Relaxed structures: Zr2Ta3NbN2

Biaxial strain was applied to Zr2Ta3NbN2 in the (001) plane. Positive strain is tensile. The atoms and the rest of the lattice relaxed, so that the only stress is the imposed one.

Zr2Ta3NbN2 (P4mm), relaxed in r2SCAN+SOC (our DFT code):
{"group": "P4mm", "cell": {"a": 3.32, "c": 11.161}, "sites": [["N", "1a", 0, 0, 0.1001], ["N", "1b", 0.5, 0.5, 0.8995], ["Nb", "1a", 0, 0, 0.5743], ["Ta", "1a", 0, 0, 0.2872], ["Ta", "1b", 0.5, 0.5, 0.4272], ["Ta", "1b", 0.5, 0.5, 0.7119], ["Zr", "1a", 0, 0, 0.9012], ["Zr", "1b", 0.5, 0.5, 0.0986]]}

Zr2Ta3NbN2 (P4mm), -1.6% biaxial strain in the (001) plane, relaxed in r2SCAN (our DFT code):
{"group": "P4mm", "cell": {"a": 3.268, "c": 11.323}, "sites": [["N", "1a", 0, 0, 0.0998], ["N", "1b", 0.5, 0.5, 0.8998], ["Nb", "1a", 0, 0, 0.5735], ["Ta", "1a", 0, 0, 0.286], ["Ta", "1b", 0.5, 0.5, 0.4281], ["Ta", "1b", 0.5, 0.5, 0.7131], ["Zr", "1a", 0, 0, 0.9026], ["Zr", "1b", 0.5, 0.5, 0.0971]]}

Zr2Ta3NbN2 (P4mm), -1.6% biaxial strain in the (001) plane, relaxed in PBEsol (VASP):
{"group": "P4mm", "cell": {"a": 3.236, "c": 11.303}, "sites": [["N", "1a", 0, 0, 0.0998], ["N", "1b", 0.5, 0.5, 0.8999], ["Nb", "1a", 0, 0, 0.5732], ["Ta", "1a", 0, 0, 0.2855], ["Ta", "1b", 0.5, 0.5, 0.4286], ["Ta", "1b", 0.5, 0.5, 0.7136], ["Zr", "1a", 0, 0, 0.9035], ["Zr", "1b", 0.5, 0.5, 0.0959]]}

Zr2Ta3NbN2 (P4mm), -1.6% biaxial strain in the (001) plane, relaxed in r2SCAN+SOC (our DFT code):
{"group": "P4mm", "cell": {"a": 3.267, "c": 11.327}, "sites": [["N", "1a", 0, 0, 0.0997], ["N", "1b", 0.5, 0.5, 0.8998], ["Nb", "1a", 0, 0, 0.5735], ["Ta", "1a", 0, 0, 0.2858], ["Ta", "1b", 0.5, 0.5, 0.4284], ["Ta", "1b", 0.5, 0.5, 0.7132], ["Zr", "1a", 0, 0, 0.9025], ["Zr", "1b", 0.5, 0.5, 0.0971]]}

Zr2Ta3NbN2 (P4mm), -0.8% biaxial strain in the (001) plane, relaxed in r2SCAN (our DFT code):
{"group": "P4mm", "cell": {"a": 3.295, "c": 11.24}, "sites": [["N", "1a", 0, 0, 0.1], ["N", "1b", 0.5, 0.5, 0.8997], ["Nb", "1a", 0, 0, 0.5739], ["Ta", "1a", 0, 0, 0.2866], ["Ta", "1b", 0.5, 0.5, 0.4275], ["Ta", "1b", 0.5, 0.5, 0.7124], ["Zr", "1a", 0, 0, 0.902], ["Zr", "1b", 0.5, 0.5, 0.0979]]}

Zr2Ta3NbN2 (P4mm), -0.8% biaxial strain in the (001) plane, relaxed in PBEsol (VASP):
{"group": "P4mm", "cell": {"a": 3.262, "c": 11.218}, "sites": [["N", "1a", 0, 0, 0.0999], ["N", "1b", 0.5, 0.5, 0.8997], ["Nb", "1a", 0, 0, 0.5736], ["Ta", "1a", 0, 0, 0.2863], ["Ta", "1b", 0.5, 0.5, 0.428], ["Ta", "1b", 0.5, 0.5, 0.7129], ["Zr", "1a", 0, 0, 0.9029], ["Zr", "1b", 0.5, 0.5, 0.0967]]}

Zr2Ta3NbN2 (P4mm), -0.8% biaxial strain in the (001) plane, relaxed in r2SCAN+SOC (our DFT code):
{"group": "P4mm", "cell": {"a": 3.294, "c": 11.243}, "sites": [["N", "1a", 0, 0, 0.0999], ["N", "1b", 0.5, 0.5, 0.8996], ["Nb", "1a", 0, 0, 0.5739], ["Ta", "1a", 0, 0, 0.2865], ["Ta", "1b", 0.5, 0.5, 0.4278], ["Ta", "1b", 0.5, 0.5, 0.7125], ["Zr", "1a", 0, 0, 0.9019], ["Zr", "1b", 0.5, 0.5, 0.0978]]}

Zr2Ta3NbN2 (P4mm), +0.8% biaxial strain in the (001) plane, relaxed in r2SCAN (our DFT code):
{"group": "P4mm", "cell": {"a": 3.348, "c": 11.077}, "sites": [["N", "1a", 0, 0, 0.1002], ["N", "1b", 0.5, 0.5, 0.8995], ["Nb", "1a", 0, 0, 0.5748], ["Ta", "1a", 0, 0, 0.288], ["Ta", "1b", 0.5, 0.5, 0.4263], ["Ta", "1b", 0.5, 0.5, 0.7111], ["Zr", "1a", 0, 0, 0.9005], ["Zr", "1b", 0.5, 0.5, 0.0996]]}

Zr2Ta3NbN2 (P4mm), +0.8% biaxial strain in the (001) plane, relaxed in PBEsol (VASP):
{"group": "P4mm", "cell": {"a": 3.314, "c": 11.058}, "sites": [["N", "1a", 0, 0, 0.1003], ["N", "1b", 0.5, 0.5, 0.8994], ["Nb", "1a", 0, 0, 0.5744], ["Ta", "1a", 0, 0, 0.2879], ["Ta", "1b", 0.5, 0.5, 0.4269], ["Ta", "1b", 0.5, 0.5, 0.7114], ["Zr", "1a", 0, 0, 0.9015], ["Zr", "1b", 0.5, 0.5, 0.0982]]}

Zr2Ta3NbN2 (P4mm), +0.8% biaxial strain in the (001) plane, relaxed in r2SCAN+SOC (our DFT code):
{"group": "P4mm", "cell": {"a": 3.347, "c": 11.082}, "sites": [["N", "1a", 0, 0, 0.1002], ["N", "1b", 0.5, 0.5, 0.8994], ["Nb", "1a", 0, 0, 0.5747], ["Ta", "1a", 0, 0, 0.2878], ["Ta", "1b", 0.5, 0.5, 0.4267], ["Ta", "1b", 0.5, 0.5, 0.7112], ["Zr", "1a", 0, 0, 0.9005], ["Zr", "1b", 0.5, 0.5, 0.0995]]}

Zr2Ta3NbN2 (P4mm), +1.6% biaxial strain in the (001) plane, relaxed in r2SCAN (our DFT code):
{"group": "P4mm", "cell": {"a": 3.375, "c": 11.001}, "sites": [["N", "1a", 0, 0, 0.1003], ["N", "1b", 0.5, 0.5, 0.8994], ["Nb", "1a", 0, 0, 0.5752], ["Ta", "1a", 0, 0, 0.2887], ["Ta", "1b", 0.5, 0.5, 0.4257], ["Ta", "1b", 0.5, 0.5, 0.7104], ["Zr", "1a", 0, 0, 0.8998], ["Zr", "1b", 0.5, 0.5, 0.1004]]}

Zr2Ta3NbN2 (P4mm), +1.6% biaxial strain in the (001) plane, relaxed in PBEsol (VASP):
{"group": "P4mm", "cell": {"a": 3.341, "c": 10.982}, "sites": [["N", "1a", 0, 0, 0.1004], ["N", "1b", 0.5, 0.5, 0.8992], ["Nb", "1a", 0, 0, 0.5748], ["Ta", "1a", 0, 0, 0.2887], ["Ta", "1b", 0.5, 0.5, 0.4264], ["Ta", "1b", 0.5, 0.5, 0.7106], ["Zr", "1a", 0, 0, 0.9008], ["Zr", "1b", 0.5, 0.5, 0.0991]]}

Zr2Ta3NbN2 (P4mm), +1.6% biaxial strain in the (001) plane, relaxed in r2SCAN+SOC (our DFT code):
{"group": "P4mm", "cell": {"a": 3.374, "c": 11.006}, "sites": [["N", "1a", 0, 0, 0.1003], ["N", "1b", 0.5, 0.5, 0.8993], ["Nb", "1a", 0, 0, 0.575], ["Ta", "1a", 0, 0, 0.2885], ["Ta", "1b", 0.5, 0.5, 0.4261], ["Ta", "1b", 0.5, 0.5, 0.7106], ["Zr", "1a", 0, 0, 0.8998], ["Zr", "1b", 0.5, 0.5, 0.1003]]}

Zr2Ta3NbN2 (P4mm), +1.6% biaxial strain in the (001) plane, other dimensions held, relaxed in r2SCAN (our DFT code):
{"group": "P4mm", "cell": {"a": 3.375, "c": 11.158}, "sites": [["N", "1a", 0, 0, 0.1007], ["N", "1b", 0.5, 0.5, 0.899], ["Nb", "1a", 0, 0, 0.5748], ["Ta", "1a", 0, 0, 0.2877], ["Ta", "1b", 0.5, 0.5, 0.4261], ["Ta", "1b", 0.5, 0.5, 0.7114], ["Zr", "1a", 0, 0, 0.9012], ["Zr", "1b", 0.5, 0.5, 0.099]]}

Zr2Ta3NbN2 (P4mm), +1.6% biaxial strain in the (001) plane, other dimensions held, relaxed in PBEsol (VASP):
{"group": "P4mm", "cell": {"a": 3.341, "c": 11.136}, "sites": [["N", "1a", 0, 0, 0.1007], ["N", "1b", 0.5, 0.5, 0.899], ["Nb", "1a", 0, 0, 0.5745], ["Ta", "1a", 0, 0, 0.2876], ["Ta", "1b", 0.5, 0.5, 0.4267], ["Ta", "1b", 0.5, 0.5, 0.7117], ["Zr", "1a", 0, 0, 0.9022], ["Zr", "1b", 0.5, 0.5, 0.0977]]}

Zr2Ta3NbN2 (P4mm), +1.6% biaxial strain in the (001) plane, other dimensions held, relaxed in r2SCAN+SOC (our DFT code):
{"group": "P4mm", "cell": {"a": 3.374, "c": 11.161}, "sites": [["N", "1a", 0, 0, 0.1006], ["N", "1b", 0.5, 0.5, 0.899], ["Nb", "1a", 0, 0, 0.5748], ["Ta", "1a", 0, 0, 0.2875], ["Ta", "1b", 0.5, 0.5, 0.4265], ["Ta", "1b", 0.5, 0.5, 0.7115], ["Zr", "1a", 0, 0, 0.9012], ["Zr", "1b", 0.5, 0.5, 0.0989]]}
